Relaxed structures: PdPt3Ge2

Films of PdPt3Ge2 were cut with (010) or (110) faces. Each has the bulk's composition, and bare surfaces. Indices refer to the conventional cell of the ordered crystal (Pmc21). The in-plane lattice was held at the bulk's, and all atoms relaxed.

The (010) surface of PdPt3Ge2 (Pmc21), 15.2 Å film, relaxed in r2SCAN:
24
Lattice="6.5929 0 0 0 3.7328 0 0 0 26.6328" pbc="T T F"
Ge 4.656 0 6.671
Pt 2.95 1.866 6.754
Pt 0.722 0 7.047
Pt 5.462 1.866 8.135
Ge 1.31 1.866 8.528
Pd 3.478 0 9.053
Pd 6.524 0 10.167
Ge 4.634 1.866 10.482
Pt 2.107 1.866 10.791
Pt 3.851 0 12.08
Ge 1.322 0 12.284
Pt 6.068 1.866 12.501
Pt 2.771 1.866 14.132
Ge 4.618 0 14.349
Pt 0.554 0 14.553
Pt 5.403 1.866 15.842
Ge 1.338 1.866 16.15
Pd 3.228 0 16.466
Pd 0.182 0 17.58
Ge 4.606 1.866 18.105
Pt 2.166 1.866 18.498
Pt 4.018 0 19.586
Pt 6.246 1.866 19.879
Ge 1.359 0 19.962

The (010) surface of PdPt3Ge2 (Pmc21), 15.2 Å film, relaxed in PBEsol:
24
Lattice="6.5737 0 0 0 3.6675 0 0 0 26.6328" pbc="T T F"
Ge 4.656 0 6.628
Pt 2.937 1.834 6.742
Pt 0.719 0 7.014
Pt 5.453 1.834 8.132
Ge 1.317 1.834 8.541
Pd 3.441 0 9.02
Pd 6.52 0 10.165
Ge 4.634 1.834 10.463
Pt 2.103 1.834 10.797
Pt 3.841 0 12.063
Ge 1.312 0 12.304
Pt 6.027 1.834 12.529
Pt 2.74 1.834 14.104
Ge 4.599 0 14.329
Pt 0.554 0 14.57
Pt 5.39 1.834 15.836
Ge 1.347 1.834 16.17
Pd 3.233 0 16.468
Pd 0.154 0 17.613
Ge 4.603 1.834 18.092
Pt 2.166 1.834 18.501
Pt 4.006 0 19.619
Pt 6.224 1.834 19.891
Ge 1.369 0 20.005

The (110) surface of PdPt3Ge2 (Pmc21), 9.9 Å film, relaxed in r2SCAN:
36
Lattice="6.5929 0 0 0 8.4485 0 0 0 22.3317" pbc="T T F"
Pd 0.035 7.644 6.751
Pt 2.768 3.387 6.856
Ge 1.274 1.505 7.021
Pt 5.478 1.809 7.282
Ge 1.462 5.734 7.288
Pt 3.857 5.993 7.45
Ge 4.647 8.2 8.1
Ge 4.758 3.939 8.177
Pt 2.195 8.104 8.3
Pt 0.621 3.759 8.421
Pd 3.368 2.04 9.34
Pt 6.105 6.356 9.253
Pd 0.106 1.021 9.746
Pt 2.725 5.06 9.947
Pt 3.924 7.757 10.482
Pt 5.404 3.678 10.556
Ge 1.377 7.445 10.615
Ge 1.335 3.217 10.797
Ge 4.632 1.572 11.535
Ge 4.673 5.792 11.716
Pt 2.108 1.111 11.776
Pt 0.628 5.481 11.85
Pt 6.022 8.178 12.385
Pd 3.402 3.768 12.586
Pd 0.071 2.749 12.992
Pt 2.809 6.881 13.079
Pt 3.918 1.03 13.911
Pt 5.491 5.133 14.031
Ge 1.462 0.85 14.154
Ge 1.35 5.037 14.232
Pt 0.561 7.245 14.882
Pt 2.182 2.98 15.05
Ge 4.758 7.503 15.044
Ge 4.57 3.284 15.311
Pt 6.065 1.402 15.476
Pd 3.331 5.593 15.581

The (110) surface of PdPt3Ge2 (Pmc21), 9.9 Å film, relaxed in PBEsol:
36
Lattice="6.5737 0 0 0 8.437 0 0 0 22.3317" pbc="T T F"
Pt 2.8 3.457 6.913
Pd 0.008 7.707 6.852
Ge 1.278 1.58 7.047
Pt 5.461 1.912 7.31
Ge 1.433 5.789 7.383
Pt 3.829 6.078 7.513
Ge 4.603 8.303 8.11
Ge 4.778 4.038 8.224
Pt 2.169 8.171 8.35
Pt 0.657 3.757 8.479
Pt 6.072 6.33 9.284
Pd 3.358 2.103 9.36
Pd 0.055 1.031 9.765
Pt 2.722 5.112 9.952
Pt 3.936 7.771 10.462
Pt 5.398 3.698 10.587
Ge 1.366 7.421 10.618
Ge 1.366 3.214 10.822
Ge 4.653 1.568 11.51
Pt 2.111 1.085 11.744
Ge 4.653 5.799 11.714
Pt 0.649 5.449 11.87
Pt 6.009 8.107 12.38
Pd 3.341 3.751 12.567
Pd 0.071 2.68 12.972
Pt 2.786 6.889 13.048
Pt 3.944 1.025 13.852
Pt 5.456 5.049 13.982
Ge 1.492 0.745 14.108
Ge 1.316 4.916 14.222
Pt 0.542 7.142 14.818
Ge 4.72 7.431 14.948
Pt 2.174 2.87 15.022
Ge 4.565 3.202 15.284
Pt 6.087 1.326 15.419
Pd 3.295 5.513 15.48
